Pb3S2Se (I4/mmm)

The starting structure is that of PbS (Fm-3m), with 1/3 of the S replaced by Se in one ordered arrangement.

How was it computed?
Quantum ESPRESSO relaxed the cell in PBEsol, with GBRV 1.5 ultrasoft PBEsol pseudopotentials, cutoffs of 40 Ry for the orbitals and 320 Ry for the density, and Gaussian smearing of 0.02 eV. A copy was also relaxed with the machine-learned potential PET-OMAD-S.

Computing times, on virtual CPUs of a shared server
Method | k-points | One run
PBEsol (Quantum ESPRESSO) | 6×6×6 | 2.2 min on 2 CPUs
PET-OMAD-S | n/a | under 1 s on 1 CPU
One run is the wall time to compute the 6-atom cell from scratch, at fixed geometry with those k-points, plus any analysis of its bands, orbitals and charges, which differs between methods.

Spin-orbit coupling is left out of the properties listed below, though the crystal holds Pb. The formation energy's elemental references include the S8 molecule.

Where are the atoms?
The crystal is tetragonal (I4/mmm). Its primitive cell in fractional coordinates:
a, b, c = 4.221, 4.221, 9.429 Å; α, β, γ = 102.94°, 77.06°, 90°
S 0.8334 0.1666 0.3332
S 0.1666 0.8334 0.6668
Se 0.5 0.5 0
Pb 0 0 0
Pb 0.3301 0.6699 0.3398
Pb 0.6699 0.3301 0.6602

What is known of its stability?
The polar vibrations of monochalcogenides of Ge, Sn or Pb are sensitive to the pseudopotential, the basis and, with a narrow gap or none, the k-mesh. Under one functional, two programs can differ on them by tens of cm⁻¹, and even on whether the cell is stable, so a difference between methods needn't come from the functional. At 0 K, PBEsol in the program VASP finds no imaginary vibration at the zone centre.

What does the calculation predict?
Property | PBEsol | PET-OMAD-S
Band gap (eV) | 0.15 | n/a
Formation energy (eV/atom) | −0.548 | −0.536
Volume per atom (Å³) | 26.57 | 26.65
Bulk modulus (GPa) | n/a | 51
Shear modulus (GPa) | n/a | 24
Debye temperature from elasticity (K) | n/a | 193
Highest TO phonon at Γ (cm⁻¹) | n/a | 178

The PBEsol gap is so narrow that the bands may be crossed or inverted.